Relaxed structures: ZnS

Shear strain was applied to ZnS between [1-100] and [11-20]. The strain is the decrease of the right angle between them, in hundredths of a radian. Only the atoms relaxed in the strained cells.

ZnS (P63mc), relaxed in optB88-vdW (VASP):
{"group": "P6_3mc", "cell": {"a": 3.839, "c": 12.583}, "sites": [["S", "2a", 0, 0, 0.1872], ["S", "2b", "1/3", "2/3", 0.4375], ["Zn", "2a", 0, 0, 0.0002], ["Zn", "2b", "1/3", "2/3", 0.2501]]}

ZnS (P63mc), relaxed in vdW-DF3-opt1 (Quantum ESPRESSO):
{"group": "P6_3mc", "cell": {"a": 3.79, "c": 12.418}, "sites": [["S", "2a", 0, 0, 0.1871], ["S", "2b", "1/3", "2/3", 0.4375], ["Zn", "2a", 0, 0, 0.0002], ["Zn", "2b", "1/3", "2/3", 0.2501]]}

ZnS (P63mc), +2.25% shear strain between [1-100] and [11-20], relaxed in r2SCAN (our DFT code):
{"group": "P2_1", "cell": {"a": 3.771, "b": 12.467, "c": 3.809, "beta": 119.03}, "sites": [["S", "2a", 0, 0.3128, 0.9991], ["S", "2a", 0.3337, 0.5624, 0.6578], ["Zn", "2a", 0.0002, 0.4999, 0.9963], ["Zn", "2a", 0.3334, 0.7499, 0.6625]]}

ZnS (P63mc), +2.25% shear strain between [1-100] and [11-20], relaxed in PBEsol (our DFT code):
{"group": "P2_1", "cell": {"a": 3.748, "b": 12.392, "c": 3.785, "beta": 119.03}, "sites": [["S", "2a", 0, 0.3128, 0.9989], ["S", "2a", 0.3337, 0.5624, 0.6578], ["Zn", "2a", 0.0002, 0.4999, 0.9964], ["Zn", "2a", 0.3334, 0.7499, 0.6625]]}

ZnS (P63mc), +2.25% shear strain between [1-100] and [11-20], relaxed in optB88-vdW (VASP):
{"group": "P2_1", "cell": {"a": 3.801, "b": 12.582, "c": 3.839, "beta": 119.03}, "sites": [["S", "2a", 0.0005, 0.3129, 0.9989], ["S", "2a", 0.3337, 0.5625, 0.6576], ["Zn", "2a", 0.0003, 0.4998, 0.996], ["Zn", "2a", 0.3328, 0.7499, 0.6627]]}

ZnS (P63mc), +2.25% shear strain between [1-100] and [11-20], relaxed in vdW-DF3-opt1 (Quantum ESPRESSO):
{"group": "P2_1", "cell": {"a": 3.753, "b": 12.418, "c": 3.79, "beta": 119.03}, "sites": [["S", "2a", 0, 0.3129, 0.9988], ["S", "2a", 0.3337, 0.5625, 0.6577], ["Zn", "2a", 0.0003, 0.4998, 0.9963], ["Zn", "2a", 0.3334, 0.7499, 0.6626]]}

ZnS (P63mc), +4.5% shear strain between [1-100] and [11-20], relaxed in r2SCAN (our DFT code):
{"group": "P2_1", "cell": {"a": 3.734, "b": 12.467, "c": 3.809, "beta": 118.05}, "sites": [["S", "2a", 0.0001, 0.3128, 0.9982], ["S", "2a", 0.3347, 0.5625, 0.6493], ["Zn", "2a", 0.001, 0.4999, 0.9928], ["Zn", "2a", 0.3336, 0.7499, 0.6583]]}

ZnS (P63mc), +4.5% shear strain between [1-100] and [11-20], relaxed in PBEsol (our DFT code):
{"group": "P2_1", "cell": {"a": 3.711, "b": 12.392, "c": 3.786, "beta": 118.05}, "sites": [["S", "2a", 0.0002, 0.3128, 0.9979], ["S", "2a", 0.3347, 0.5625, 0.6492], ["Zn", "2a", 0.001, 0.4998, 0.993], ["Zn", "2a", 0.3336, 0.7499, 0.6584]]}

ZnS (P63mc), +4.5% shear strain between [1-100] and [11-20], relaxed in optB88-vdW (VASP):
{"group": "P2_1", "cell": {"a": 3.764, "b": 12.582, "c": 3.84, "beta": 118.05}, "sites": [["S", "2a", 0.0005, 0.3129, 0.9979], ["S", "2a", 0.3352, 0.5625, 0.6488], ["Zn", "2a", 0.0016, 0.4998, 0.9923], ["Zn", "2a", 0.3332, 0.7499, 0.6588]]}

ZnS (P63mc), +4.5% shear strain between [1-100] and [11-20], relaxed in vdW-DF3-opt1 (Quantum ESPRESSO):
{"group": "P2_1", "cell": {"a": 3.716, "b": 12.418, "c": 3.79, "beta": 118.05}, "sites": [["S", "2a", 0.0001, 0.3129, 0.9978], ["S", "2a", 0.3348, 0.5625, 0.649], ["Zn", "2a", 0.0011, 0.4997, 0.9929], ["Zn", "2a", 0.3336, 0.7499, 0.6585]]}

ZnS (P63mc), +6.75% shear strain between [1-100] and [11-20], relaxed in r2SCAN (our DFT code):
{"group": "P2_1", "cell": {"a": 3.698, "b": 12.467, "c": 3.81, "beta": 117.07}, "sites": [["S", "2a", 0.0003, 0.3128, 0.9974], ["S", "2a", 0.3364, 0.5625, 0.641], ["Zn", "2a", 0.0022, 0.4998, 0.9895], ["Zn", "2a", 0.334, 0.7499, 0.6543]]}

ZnS (P63mc), +6.75% shear strain between [1-100] and [11-20], relaxed in PBEsol (our DFT code):
{"group": "P2_1", "cell": {"a": 3.675, "b": 12.392, "c": 3.787, "beta": 117.07}, "sites": [["S", "2a", 0.0004, 0.3128, 0.997], ["S", "2a", 0.3365, 0.5625, 0.641], ["Zn", "2a", 0.0022, 0.4998, 0.9897], ["Zn", "2a", 0.3338, 0.7499, 0.6544]]}

ZnS (P63mc), +6.75% shear strain between [1-100] and [11-20], relaxed in optB88-vdW (VASP):
{"group": "P2_1", "cell": {"a": 3.727, "b": 12.582, "c": 3.841, "beta": 117.07}, "sites": [["S", "2a", 0.0001, 0.3129, 0.9982], ["S", "2a", 0.3364, 0.5625, 0.6406], ["Zn", "2a", 0.0021, 0.4997, 0.9891], ["Zn", "2a", 0.3342, 0.7498, 0.6533]]}

ZnS (P63mc), +6.75% shear strain between [1-100] and [11-20], relaxed in vdW-DF3-opt1 (Quantum ESPRESSO):
{"group": "P2_1", "cell": {"a": 3.679, "b": 12.418, "c": 3.792, "beta": 117.07}, "sites": [["S", "2a", 0.0005, 0.3129, 0.9971], ["S", "2a", 0.3366, 0.5625, 0.6404], ["Zn", "2a", 0.0024, 0.4997, 0.9894], ["Zn", "2a", 0.3337, 0.7498, 0.654]]}

ZnS (P63mc), +6.75% shear strain between [1-100] and [11-20], relaxed in r2SCAN+D3(BJ) (our DFT code):
{"group": "P2_1", "cell": {"a": 3.678, "b": 12.406, "c": 3.791, "beta": 117.07}, "sites": [["S", "2a", 0.0003, 0.3128, 0.9973], ["S", "2a", 0.3366, 0.5625, 0.6404], ["Zn", "2a", 0.0023, 0.4998, 0.9894], ["Zn", "2a", 0.334, 0.7499, 0.6539]]}
